Relaxed structures: Cu4OSe

In Cu4OSe, one Se atom in 4 was replaced by As, Br or Bi. All runs used one cell of 24 atoms, in which the atoms and the lattice relaxed.

Br substituting for Se in Cu4OSe (P-43m), 1 in 4, relaxed in PBEsol:
{"group": "I-43m", "cell": {"a": 9.366}, "sites": [["Br", "2a", 0, 0, 0], ["Cu", "8c", 0.1396, 0.1396, 0.8604], ["Cu", "24g", 0.1343, 0.1343, 0.3593], ["O", "8c", 0.2478, 0.2478, 0.2478], ["Se", "6b", 0, 0, 0.5]]}

Bi substituting for Se in Cu4OSe (P-43m), 1 in 4, relaxed in PBEsol:
{"group": "I-43m", "cell": {"a": 9.327}, "sites": [["Bi", "2a", 0, 0, 0], ["Cu", "8c", 0.158, 0.158, 0.842], ["Cu", "24g", 0.093, 0.093, 0.2951], ["O", "8c", 0.2276, 0.2276, 0.2276], ["Se", "6b", 0, 0, 0.5]]}
